Relaxed structures: MnFe3

In MnFe3, every Mn atom was replaced by Co or Pt. Each began in the structure of MnFe3, and the atoms and the lattice relaxed within its symmetry.

CoFe3 (P4/mmm), spin-polarized, relaxed in PBEsol:
{"group": "P4/mmm", "cell": {"a": 2.803, "c": 5.613}, "sites": [["Co", "1d", 0.5, 0.5, 0.5], ["Fe", "1c", 0.5, 0.5, 0], ["Fe", "2g", 0, 0, 0.2509]]}

PtFe3 (P4/mmm), spin-polarized, relaxed in PBEsol:
{"group": "P4/mmm", "cell": {"a": 2.876, "c": 5.985}, "sites": [["Fe", "1c", 0.5, 0.5, 0], ["Fe", "2g", 0, 0, 0.2246], ["Pt", "1d", 0.5, 0.5, 0.5]]}

PtFe3 (P4/mmm), held on the lattice of MnFe3, spin-polarized, relaxed in PBEsol:
{"group": "P4/mmm", "cell": {"a": 2.766, "c": 5.62}, "sites": [["Fe", "1c", 0.5, 0.5, 0], ["Fe", "2g", 0, 0, 0.221], ["Pt", "1d", 0.5, 0.5, 0.5]]}
